Relaxed structures: RbBiO2

Films of RbBiO2 with (001) faces were cut to different thicknesses. Each has the bulk's composition, and bare surfaces. The in-plane lattice was held at the bulk's, and all atoms relaxed.

The (001) surface of RbBiO2 (C2/c), 5.0 Å film, relaxed in PBE:
8
Lattice="6.0428 -0.0002 0 -0.4681 6.0246 0 0 0 15.8502" pbc="T T F"
Rb 5.316 4.109 6.494
O 0.196 1.072 6.704
Bi 2.175 1.412 6.719
O 2.182 3.577 6.984
O 2.479 1.46 8.866
Bi 2.487 3.625 9.131
O 4.466 3.965 9.146
Rb 5.388 0.928 9.356

The (001) surface of RbBiO2 (C2/c), 7.6 Å film, relaxed in PBE:
12
Lattice="6.0428 -0.0002 0 -0.4681 6.0246 0 0 0 18.3679" pbc="T T F"
Rb 5.342 3.993 6.416
O 0.238 1.138 6.592
Bi 2.228 1.296 6.849
O 2.475 3.394 6.9
O 2.248 1.547 9.061
Rb 5.269 0.969 9.184
Bi 2.327 3.691 9.184
O 4.458 3.935 9.307
O 2.634 3.566 11.468
Bi 4.707 3.975 11.519
O 4.711 5.971 11.776
Rb 2.259 0.661 11.952

The (001) surface of RbBiO2 (C2/c), 10.1 Å film, relaxed in PBE:
16
Lattice="6.0428 -0.0002 0 -0.4681 6.0246 0 0 0 20.8856" pbc="T T F"
Rb 5.23 4.135 6.479
O 0.13 1.234 6.617
Bi 2.126 1.466 6.76
O 2.27 3.576 6.941
O 2.279 1.575 8.964
Rb 5.222 0.989 9.187
Bi 2.273 3.726 9.218
O 4.323 4.107 9.299
O 2.669 3.449 11.587
Rb 2.238 0.543 11.698
Bi 4.719 3.83 11.668
O 4.713 5.981 11.922
O 4.722 3.98 13.944
Bi 5.334 0.065 14.126
O 1.287 0.297 14.268
Rb 1.761 3.421 14.406

The (001) surface of RbBiO2 (C2/c), 12.6 Å film, relaxed in PBE:
20
Lattice="6.0428 -0.0002 0 -0.4681 6.0246 0 0 0 23.4032" pbc="T T F"
Rb 5.332 4.034 6.46
O 0.22 1.165 6.613
Bi 2.217 1.356 6.791
O 2.423 3.46 6.896
O 2.313 1.542 8.999
Rb 5.281 0.941 9.19
Bi 2.358 3.698 9.176
O 4.427 3.986 9.337
O 2.625 3.528 11.536
Rb 2.202 0.552 11.702
Bi 4.698 3.835 11.702
O 4.843 5.925 11.868
O 4.526 4.093 14.066
Bi 5.121 0.153 14.227
Rb 1.586 3.478 14.213
O 1.225 0.365 14.404
O 5.363 0.107 16.508
Bi 1.402 0.476 16.612
O 1.438 2.481 16.79
Rb 4.549 3.188 16.943
